Computed properties of Ca2Pd4As3Sb (P-4m2)

This crystal was modelled from Ba2Cu4As3Sb (P-4m2) by replacing Cu by Pd, then replacing Ba by Ca.

Our DFT code relaxed the cell in r2SCAN, with our DFT code's soft PAW datasets, plane waves to 500 eV, Gaussian smearing of 0.1 eV. A copy was also relaxed with PBEsol (our DFT code), the machine-learned potential PET-OMat-S and N12 (VASP).

Computing times, on virtual CPUs of a shared AMD EPYC server
Method | k-points | One run
r2SCAN (our DFT code) | 8×8×3 | 78 s on 1 CPU
r2SCAN (VASP) | 8×8×3 | not given
PBEsol (our DFT code) | 8×8×3 | 44 s on 1 CPU
N12 (VASP) | 8×8×3 | not given
r2SCAN+SOC (our DFT code) | 8×8×3 | 91 s on 2 CPUs
HSE06 (our DFT code) | 8×8×3 | 58 s on 8 CPUs
HSE12s (our DFT code) | 8×8×3 | 64 s on 8 CPUs
PET-OMat-S | n/a | under 1 s on 1 CPU
One run is the wall time to compute the 10-atom cell from scratch, at fixed geometry with those k-points, plus any analysis of its bands, orbitals and charges, which differs between methods.

N12 is a nonseparable gradient functional of the Minnesota family, fitted to molecules and solids. The density of states is a broadened average over interpolated bands, and can be 20% or more from the value at the Fermi level itself.

data_Ca2Pd4As3Sb
_symmetry_space_group_name_H-M 'P-4m2'
_symmetry_Int_Tables_number 115
_cell_length_a 4.306
_cell_length_b 4.306
_cell_length_c 10.73
_cell_angle_alpha 90
_cell_angle_beta 90
_cell_angle_gamma 90
loop_
_atom_site_label
_atom_site_fract_x
_atom_site_fract_y
_atom_site_fract_z
Pd1 0 0 0
Pd2 0.5 0.5 0
Pd3 0.5 0 0.3564
As1 0 0 0.5
As2 0.5 0 0.1299
Sb1 0.5 0.5 0.5
Ca1 0 0.5 0.2315

Formation energy (eV/atom): r2SCAN gives −0.759, PBEsol gives −0.732, PET-OMat-S gives −0.709
Volume per atom (Å³): r2SCAN gives 19.89, PBEsol gives 19.42, PET-OMat-S gives 20.33, N12 gives 19.19
Bulk modulus (GPa): PET-OMat-S gives 85
Density of states at E_F (states/eV per atom): r2SCAN gives 0.47, PBEsol gives 0.48, N12 gives 0.49
Highest phonon at Γ (cm⁻¹): PBEsol gives 243, PET-OMat-S gives 227

It has no band gap in r2SCAN. It has none in HSE06 or HSE12s either.

At 0 K, PBEsol finds no imaginary vibration at the zone centre.